Relaxed structures: Al4Si

Films of Al4Si were cut with (001), (100), (110) or (101) faces. Each has the bulk's composition, and bare surfaces. The in-plane lattice was held at the bulk's, and all atoms relaxed.

Al4Si (I4/m), relaxed in r2SCAN (our DFT code):
{"group": "I4/m", "cell": {"a": 6.242, "c": 3.954}, "sites": [["Al", "8h", 0.1011, 0.7005, 0.5], ["Si", "2a", 0, 0, 0]]}

The (001) surface of Al4Si (I4/m), 14.1 Å film, relaxed in r2SCAN (our DFT code):
35
Lattice="6.2412 0 0 0 6.2412 0 0 0 25.062" pbc="T T F"
Al 1.872 0.648 6.562
Al 5.593 1.872 6.562
Al 0.648 4.369 6.562
Al 4.369 5.593 6.562
Si 3.121 3.121 6.765
Si 0 0 8.593
Al 3.76 1.244 8.594
Al 1.244 2.481 8.594
Al 4.997 3.76 8.594
Al 2.481 4.997 8.594
Al 1.868 0.64 10.569
Al 5.601 1.868 10.569
Si 3.121 3.121 10.63
Al 0.64 4.373 10.569
Al 4.373 5.601 10.569
Si 0 0 12.531
Al 3.746 1.249 12.531
Al 1.249 2.495 12.531
Al 4.992 3.746 12.531
Al 2.495 4.992 12.531
Si 3.121 3.121 14.432
Al 1.868 0.64 14.493
Al 5.601 1.868 14.493
Al 0.64 4.373 14.493
Al 4.373 5.601 14.493
Si 0 0 16.469
Al 3.76 1.244 16.468
Al 1.244 2.481 16.468
Al 4.997 3.76 16.468
Al 2.481 4.997 16.468
Si 3.121 3.121 18.297
Al 1.872 0.648 18.5
Al 5.593 1.872 18.5
Al 0.648 4.369 18.5
Al 4.369 5.593 18.5

The (001) surface of Al4Si (I4/m), 14.1 Å film, relaxed in PBEsol (VASP):
35
Lattice="6.2682 0 0 0 6.2682 0 0 0 25.062" pbc="T T F"
Al 1.88 0.656 6.522
Al 5.612 1.88 6.522
Al 0.656 4.388 6.522
Al 4.388 5.612 6.522
Si 3.134 3.134 6.743
Si 0 0 8.555
Al 3.778 1.248 8.572
Al 1.248 2.49 8.572
Al 5.021 3.778 8.572
Al 2.49 5.021 8.572
Al 1.873 0.644 10.558
Al 5.625 1.873 10.558
Si 3.134 3.134 10.616
Al 0.644 4.395 10.558
Al 4.395 5.625 10.558
Si 0 0 12.531
Al 3.762 1.256 12.531
Al 1.256 2.506 12.531
Al 5.013 3.762 12.531
Al 2.506 5.013 12.531
Si 3.134 3.134 14.446
Al 1.873 0.644 14.504
Al 5.625 1.873 14.504
Al 0.644 4.395 14.504
Al 4.395 5.625 14.504
Si 0 0 16.507
Al 3.778 1.248 16.49
Al 1.248 2.49 16.49
Al 5.021 3.778 16.49
Al 2.49 5.021 16.49
Si 3.134 3.134 18.319
Al 1.88 0.656 18.54
Al 5.612 1.88 18.54
Al 0.656 4.388 18.54
Al 4.388 5.612 18.54

The (100) surface of Al4Si (I4/m), 12.5 Å film, relaxed in r2SCAN (our DFT code):
20
Lattice="3.9552 0 0 0 6.2412 0 0 0 24.8605" pbc="T T F"
Al 1.978 0.544 6.596
Al 0 4.924 7.08
Si 1.978 3.006 7.708
Al 0 1.235 8.368
Al 1.978 5.584 9.044
Al 0 3.756 9.578
Al 1.978 1.89 10.224
Si 0 0.107 10.886
Al 1.978 4.388 11.496
Al 0 2.513 12.104
Al 1.978 0.608 12.757
Al 0 4.973 13.365
Si 1.978 3.014 13.975
Al 0 1.23 14.636
Al 1.978 5.605 15.282
Al 0 3.778 15.816
Al 1.978 1.886 16.492
Si 0 0.115 17.153
Al 1.978 4.438 17.78
Al 0 2.576 18.265

The (100) surface of Al4Si (I4/m), 12.5 Å film, relaxed in PBEsol (VASP):
20
Lattice="3.9832 0 0 0 6.2682 0 0 0 24.8605" pbc="T T F"
Al 1.992 0.533 6.562
Al 0 4.914 7.052
Si 1.992 3.029 7.691
Al 0 1.258 8.326
Al 1.992 5.612 9.029
Al 0 3.785 9.576
Al 1.992 1.905 10.212
Si 0 0.121 10.86
Al 1.992 4.414 11.495
Al 0 2.528 12.103
Al 1.992 0.606 12.758
Al 0 4.988 13.366
Si 1.992 3.013 14
Al 0 1.229 14.648
Al 1.992 5.618 15.285
Al 0 3.79 15.832
Al 1.992 1.876 16.534
Si 0 0.105 17.169
Al 1.992 4.489 17.809
Al 0 2.601 18.299

The (110) surface of Al4Si (I4/m), 13.2 Å film, relaxed in r2SCAN (our DFT code):
15
Lattice="3.9552 0 0 -1.9776 4.4132 0 0 0 25.3564" pbc="T T F"
Al 0 0.762 6.642
Al 1.978 2.589 7.278
Si 0 4.366 8.347
Al 0 1.763 9.167
Al 1.978 3.483 10.057
Al 1.978 0.83 10.932
Al 0 2.618 11.821
Si 0 0 12.678
Al 1.978 1.795 13.536
Al 0 3.583 14.425
Al 0 0.93 15.3
Al 1.978 2.65 16.189
Si 1.978 0.048 17.01
Al 0 1.825 18.078
Al 1.978 3.651 18.715

The (110) surface of Al4Si (I4/m), 13.2 Å film, relaxed in PBEsol (VASP):
15
Lattice="3.9832 0 0 -1.9916 4.4323 0 0 0 25.3564" pbc="T T F"
Al 0 0.766 6.621
Al 1.992 2.594 7.252
Si 0 4.375 8.319
Al 0 1.77 9.155
Al 1.992 3.502 10.039
Al 1.992 0.831 10.923
Al 0 2.63 11.82
Si 0 0 12.678
Al 1.992 1.802 13.537
Al 0 3.601 14.433
Al 0 0.93 15.317
Al 1.992 2.663 16.201
Si 1.992 0.057 17.037
Al 0 1.838 18.105
Al 1.992 3.666 18.735

The (101) surface of Al4Si (I4/m), 13.5 Å film, relaxed in r2SCAN (our DFT code):
20
Lattice="4.8359 0.0117 0 -0.8201 4.7659 0 0 0 25.8343" pbc="T T F"
Al 1.719 0.859 6.734
Al 3.351 4.527 7.227
Si 1.022 3.188 8.028
Al 3.433 2.083 8.539
Al 0.988 0.798 9.333
Al 2.597 4.343 9.939
Al 0.19 3.105 10.608
Si 2.631 1.913 11.189
Al 0.139 0.699 11.939
Al 1.736 4.279 12.579
Al 4.104 3.042 13.256
Al 1.685 1.844 13.895
Si 4.028 0.643 14.646
Al 0.813 4.205 15.226
Al 3.242 2.978 15.895
Al 0.836 1.746 16.501
Al 3.227 0.472 17.296
Si -0.018 4.122 17.806
Al 2.489 2.794 18.608
Al 0.105 1.685 19.1

The (101) surface of Al4Si (I4/m), 13.5 Å film, relaxed in PBEsol (VASP):
20
Lattice="4.8591 0.0099 0 -0.8259 4.7884 0 0 0 25.8343" pbc="T T F"
Al 1.713 0.862 6.716
Al 3.357 4.523 7.196
Si 1.02 3.191 8.008
Al 3.458 2.074 8.508
Al 0.999 0.785 9.326
Al 2.614 4.348 9.924
Al 0.196 3.108 10.6
Si 2.651 1.916 11.172
Al 0.138 0.696 11.942
Al 1.744 4.301 12.576
Al 4.121 3.053 13.258
Al 1.693 1.859 13.892
Si 4.039 0.649 14.662
Al 0.809 4.236 15.235
Al 3.251 3.005 15.911
Al 0.832 1.77 16.508
Al 3.232 0.49 17.326
Si -0.015 4.153 17.826
Al 2.507 2.831 18.639
Al 0.119 1.693 19.118
